Fe2TlP (Pnma)

The starting structure is that of MgNi2P (Pnma), with Ni replaced by Fe, and Mg replaced by Tl.

VASP relaxed the atoms and the lattice in PBE, with PBE PAW potentials (P, Fe_pv, Tl_d), a 520 eV cutoff, Gaussian smearing of 0.1 eV and 4×4×5 k-points along the computed cell's own vectors. The spins are collinear and spin–orbit coupling is left out, so no moment has an orbital part. An atom's moment is the part within a sphere round it, so the atoms' moments needn't add up to the cell's. In a test, such moments on V to Ni lay typically 0.2 to 0.4 μB from measured ordered moments. In a test, a search of spin orders like the one below ended with antiparallel spins for three in four known antiferromagnets, and with parallel ones for seven in eight ferromagnets.

Computing times, on virtual CPUs of a shared server
Method | k-points | Work | Runs | Total CPU time
PBE (VASP) | 4×4×5 | 1 cell of 16 atoms, relaxed | 5 | 1.8 h
A total includes any relaxation, mostly from another method's geometry, and further runs for band edges, spin states, other properties or references, whose cells and meshes can differ.

The PBE formation energy is against the pure elements, each relaxed by the same method, and has no fitted corrections. In a test on known compounds, such values lay typically 0.05 eV per atom from measured enthalpies, and over 0.18 in one case of ten.

The crystal is orthorhombic, Pnma (No. 62), with a = 6.529 Å, b = 6.311 Å, c = 5.889 Å. These and the sites are of the conventional cell, and the computed one has 16 atoms.

Element | Site | Position | Spin moment in PBE (μB)
P | 4c | 0.1302, 1/4, 0.1463 | −0.06
Fe | 8d | 0.3234, 0.0556, 0.4303 | 2.11
Tl | 4c | 0.0113, 3/4, 0.3554 | −0.03

Property | Method and value
Net spin moment of the 16-atom cell | PBE gives 16.23 μB
Formation energy | PBE gives 0.103 eV/atom
Volume | PBE gives 15.16 Å³ per atom

In PBE the state given has parallel spins, and no gap or one of under 0.1 eV. Its spins started with sizes of 3 μB on Fe. The crystal was first relaxed from a start with parallel spins, and two other patterns of signs were then tried at that geometry. The first state is the one given. The nearest other had antiparallel spins that cancel, and lay 35 meV per atom of Fe above it. An order that wasn't tried may lie lower. The relaxation kept the symmetry of the atoms and their starting spins. Any distortions of under 0.02 Å were then averaged out.

As the formation energy is positive, the crystal is unstable against its elements in this method.